Computed properties of In7P3Bi2Sb2 (R3m)

This crystal was modelled from In7P3As2Sb2 (R3m; itself made from InSb by substitution) by replacing As by Bi.

Structure relaxed by r2SCAN in our DFT code. Relaxed separately: PBEsol (our DFT code), Hartree-Fock+SOC (our DFT code) and the machine-learned potential MACE-MPA-0.

Computing times, on virtual CPUs of a shared AMD EPYC server
Method | k-points | One run
r2SCAN (our DFT code) | 7×7×7 | 3.8 min on 2 CPUs
PBEsol (our DFT code) | 7×7×7 | 2.1 min on 2 CPUs
MS-B86bl (VASP) | 7×7×7 | not given
r2SCAN+rVV10 (our DFT code) | 7×7×7 | 71 s on 2 CPUs
HSE06 (our DFT code) | 7×7×7 | 2.9 min on 16 CPUs
Hartree-Fock+SOC (our DFT code) | 4×4×4 | 29 min on 16 CPUs
MACE-MPA-0 | n/a | under 1 s on 1 CPU
One run is the wall time to compute the 14-atom cell from scratch, at fixed geometry with those k-points, plus any analysis of its bands, orbitals and charges, which differs between methods. Semilocal runs correct the energies, forces and stresses of Hartree-Fock+SOC (our DFT code) for a coarse k-mesh, and a single run's time leaves them out.

The formation energy's elemental references include orthorhombic P. Hartree-Fock is exact exchange with no correlation, and so no screening. Hartree-Fock typically makes a semiconductor's gap 5.9 eV too wide.

data_In7P3Bi2Sb2
_symmetry_space_group_name_H-M 'R3m'
_symmetry_Int_Tables_number 160
_cell_length_a 4.472
_cell_length_b 4.472
_cell_length_c 77.194
_cell_angle_alpha 90
_cell_angle_beta 90
_cell_angle_gamma 120
loop_
_atom_site_label
_atom_site_fract_x
_atom_site_fract_y
_atom_site_fract_z
P1 0 0 0.0374
P2 0 0 0.1802
P3 0 0 0.8894
Bi1 0 0 0.603
Bi2 0 0 0.3222
In1 0 0 0.0044
In2 0 0 0.7134
In3 0 0 0.4303
In4 0 0 0.147
In5 0 0 0.8559
In6 0 0 0.565
In7 0 0 0.2848
Sb1 0 0 0.7502
Sb2 0 0 0.4668

Property | Method and value
Band gap (eV) | r2SCAN gives 0.00, PBEsol gives 0.00, Hartree-Fock+SOC gives 1.19
Formation energy (eV/atom) | r2SCAN gives −0.177, PBEsol gives −0.025, MACE-MPA-0 gives −0.068
Volume per atom (Å³) | r2SCAN gives 31.83, PBEsol gives 31.31, Hartree-Fock+SOC gives 32.75, MACE-MPA-0 gives 32.64
Bulk modulus (GPa) | MACE-MPA-0 gives 44
Highest TO phonon at Γ (cm⁻¹) | r2SCAN gives 307, PBEsol gives 300, MACE-MPA-0 gives 303

It has no band gap in r2SCAN.

At 0 K, r2SCAN finds no imaginary vibration at the zone centre.